Computed properties of Mn2Pt3Pd3 (P1)

Mn2Pt3Pd3 was built from Fe2Pt3Ni3 (Cm; itself made from Ni3Fe by substitution) by replacing Fe by Mn, then replacing Ni by Pd.

How was it computed?
Our DFT code relaxed the cell in PBEsol, with our DFT code's soft PAW datasets, plane waves to 420 eV, Gaussian smearing of 0.1 eV. That geometry also served for r2SCAN (VASP).

Computing times, on virtual CPUs of a shared AMD EPYC server
Method | k-points | One run
PBEsol (our DFT code) | 8×7×4 | 3.3 min on 8 CPUs
r2SCAN (VASP) | 8×7×4 | not given
MS-PBEl (VASP) | 8×7×4 | not given
PBEsol+DMFT (w2dynamics) | 12×8×4 | not given
One run is the wall time to compute the 16-atom cell from scratch, at fixed geometry with those k-points, plus any analysis of its bands, orbitals and charges, which differs between methods. DMFT's k-points and times are for primitive cells, which can have fewer atoms, and one run covers its bands and all the iterations of its loop.

The formation energy's elemental references include antiferromagnetic fcc Mn. The density of states is a broadened average over interpolated bands, and can be 20% or more from the value at the Fermi level itself. Bulk Mn2Pt3Pd3 was computed with one antiparallel order, which can lower its symmetry. At its relaxed geometry under PBEsol, the parallel order ends about 335 meV per magnetic atom higher, and no other order was tried.

What does the calculation predict?
Method | Formation energy (eV/atom) | Volume per atom (Å³) | Density of states within 0.4 eV of E_F (states/eV per atom)
PBEsol | −0.136 | 14.33 | 0.91
r2SCAN | n/a | n/a | 0.76

It has no band gap in PBEsol, and the states at the Fermi level are mainly Pt d and Pd d. r2SCAN in our DFT code has no result, as its electronic state failed the program's own checks. The hybrid HSE06 in our DFT code has no result, as its electronic state failed the program's own checks. Dynamical mean-field theory (PBEsol+DMFT in w2dynamics; U = 6 eV and J = 0.76 eV on Mn d; U = 5.1 eV and J = 0.7 eV on Pd d) describes the paramagnet at 600 K. Such results depend on U and J. The paramagnet is a bad metal, in which d electrons of Mn scatter too strongly to form quasiparticles, so it has no mass enhancement. It has unscreened d moments of up to 3.8 μB.

What is known of its stability?
The machine-learned potential PET-OMat-S relaxes the crystal into a higher symmetry, or very nearly so.

Where are the atoms?
The crystal is triclinic (P1). Its 16-atom cell in extended XYZ format, in Å:
16
Lattice="0.4363 -0.0015 -4.7536 -0.001 -5.4773 -0.0017 -8.8115 1.3682 0.0505" pbc="T T T"
Mn 0.434 -0.094 -4.75
Mn -8.584 -2.64 -2.33
Mn 0.434 -2.833 -4.751
Mn -8.583 0.098 -2.329
Pd -6.466 -4.075 -2.958
Pd -1.91 -2.722 -1.749
Pd -6.697 -2.763 -0.579
Pd -6.465 -1.336 -2.957
Pd -1.909 0.017 -1.748
Pd -6.696 -0.024 -0.578
Pt -1.672 -4.142 -4.123
Pt -4.08 -2.741 -3.544
Pt -4.314 -4.112 -1.165
Pt -1.671 -1.403 -4.122
Pt -4.079 -0.002 -3.543
Pt -4.313 -1.374 -1.165